Relaxed structures: PdMn3B2

In PdMn3B2, every Pd atom was replaced by Co or Pt. Each began in the structure of PdMn3B2, and the atoms and the lattice relaxed within its symmetry.

PdMn3B2 (Fmm2), spin-polarized, relaxed in r2SCAN:
{"group": "Fmm2", "cell": {"a": 4.568, "b": 7.521, "c": 7.57}, "sites": [["B", "8b", 0.25, 0.25, 0.2557], ["Mn", "4a", 0, 0, 0.3265], ["Mn", "8c", 0, 0.1743, 0.9993], ["Pd", "4a", 0, 0, 0.6635]]}

PdMn3B2 (Fmm2), spin-polarized, relaxed in PBEsol:
{"group": "Fmm2", "cell": {"a": 4.309, "b": 7.261, "c": 7.31}, "sites": [["B", "8b", 0.25, 0.25, 0.254], ["Mn", "4a", 0, 0, 0.3299], ["Mn", "8c", 0, 0.163, 0.9995], ["Pd", "4a", 0, 0, 0.6629]]}

PdMn3B2 (Fmm2), spin-polarized, relaxed in r2SCAN+rVV10:
{"group": "Fmm2", "cell": {"a": 4.549, "b": 7.479, "c": 7.517}, "sites": [["B", "8b", 0.25, 0.25, 0.2553], ["Mn", "4a", 0, 0, 0.3267], ["Mn", "8c", 0, 0.1736, 0.9994], ["Pd", "4a", 0, 0, 0.6641]]}

PdMn3B2 (Fmm2), spin-polarized, relaxed in HSE06:
{"group": "Fmm2", "cell": {"a": 4.645, "b": 7.596, "c": 7.841}, "sites": [["B", "8b", 0.25, 0.25, 0.2596], ["Mn", "4a", 0, 0, 0.3251], ["Mn", "8c", 0, 0.1764, 0.9971], ["Pd", "4a", 0, 0, 0.6614]]}

CoMn3B2 (Fmm2), spin-polarized, relaxed in HSE06 (doubtful):
{"group": "Fmm2", "cell": {"a": 4.403, "b": 7.516, "c": 7.571}, "sites": [["B", "8b", 0.25, 0.25, 0.2526], ["Co", "4a", 0, 0, 0.6643], ["Mn", "4a", 0, 0, 0.3312], ["Mn", "8c", 0, 0.169, 0.9997]]}

PtMn3B2 (Fmm2), spin-polarized, relaxed in PBEsol:
{"group": "Fmm2", "cell": {"a": 4.296, "b": 7.258, "c": 7.415}, "sites": [["B", "8b", 0.25, 0.25, 0.2548], ["Mn", "4a", 0, 0, 0.3327], ["Mn", "8c", 0, 0.1635, 0.9979], ["Pt", "4a", 0, 0, 0.662]]}

PtMn3B2 (Fmm2), spin-polarized, relaxed in r2SCAN+rVV10:
{"group": "Fmm2", "cell": {"a": 4.55, "b": 7.413, "c": 7.608}, "sites": [["B", "8b", 0.25, 0.25, 0.2558], ["Mn", "4a", 0, 0, 0.3283], ["Mn", "8c", 0, 0.1732, 0.998], ["Pt", "4a", 0, 0, 0.6641]]}

PtMn3B2 (Fmm2), spin-polarized, relaxed in HSE06:
{"group": "Fmm2", "cell": {"a": 4.629, "b": 7.542, "c": 7.953}, "sites": [["B", "8b", 0.25, 0.25, 0.2582], ["Mn", "4a", 0, 0, 0.3291], ["Mn", "8c", 0, 0.1759, 0.9957], ["Pt", "4a", 0, 0, 0.6631]]}

CoMn3B2 (Fmm2), held on the lattice of PdMn3B2, spin-polarized, relaxed in r2SCAN:
{"group": "Fmm2", "cell": {"a": 4.571, "b": 7.519, "c": 7.571}, "sites": [["B", "8b", 0.25, 0.25, 0.253], ["Co", "4a", 0, 0, 0.665], ["Mn", "4a", 0, 0, 0.3307], ["Mn", "8c", 0, 0.1727, 0.9991]]}

CoMn3B2 (Fmm2), held on the lattice of PdMn3B2, spin-polarized, relaxed in PBEsol:
{"group": "Fmm2", "cell": {"a": 4.309, "b": 7.261, "c": 7.31}, "sites": [["B", "8b", 0.25, 0.25, 0.2483], ["Co", "4a", 0, 0, 0.6697], ["Mn", "4a", 0, 0, 0.3344], ["Mn", "8c", 0, 0.1623, 0.9996]]}

CoMn3B2 (Fmm2), held on the lattice of PdMn3B2, spin-polarized, relaxed in r2SCAN+rVV10:
{"group": "Fmm2", "cell": {"a": 4.547, "b": 7.479, "c": 7.517}, "sites": [["B", "8b", 0.25, 0.25, 0.2527], ["Co", "4a", 0, 0, 0.6648], ["Mn", "4a", 0, 0, 0.3311], ["Mn", "8c", 0, 0.1722, 0.9993]]}

CoMn3B2 (Fmm2), held on the lattice of PdMn3B2, spin-polarized, relaxed in HSE06:
{"group": "Fmm2", "cell": {"a": 4.651, "b": 7.595, "c": 7.835}, "sites": [["B", "8b", 0.25, 0.25, 0.253], ["Co", "4a", 0, 0, 0.6677], ["Mn", "4a", 0, 0, 0.3273], ["Mn", "8c", 0, 0.1738, 0.9995]]}
